Relaxed structures: SrAl2HfO6

In SrAl2HfO6, every Hf atom was replaced by Ti, Sn or Pb. Each began in the structure of SrAl2HfO6, and the atoms and the lattice relaxed within its symmetry.

SrAl2TiO6 (P4/mmm), held on the lattice of SrAl2HfO6, relaxed in r2SCAN (VASP):
{"group": "P4/mmm", "cell": {"a": 3.675, "c": 7.354}, "sites": [["Al", "2g", 0, 0, 0.2433], ["O", "1a", 0, 0, 0], ["O", "1b", 0, 0, 0.5], ["O", "4i", 0, 0.5, 0.2153], ["Sr", "1d", 0.5, 0.5, 0.5], ["Ti", "1c", 0.5, 0.5, 0]]}

SrAl2TiO6 (P4/mmm), held on the lattice of SrAl2HfO6, relaxed in PBE (VASP):
{"group": "P4/mmm", "cell": {"a": 3.709, "c": 7.433}, "sites": [["Al", "2g", 0, 0, 0.243], ["O", "1a", 0, 0, 0], ["O", "1b", 0, 0, 0.5], ["O", "4i", 0, 0.5, 0.2151], ["Sr", "1d", 0.5, 0.5, 0.5], ["Ti", "1c", 0.5, 0.5, 0]]}
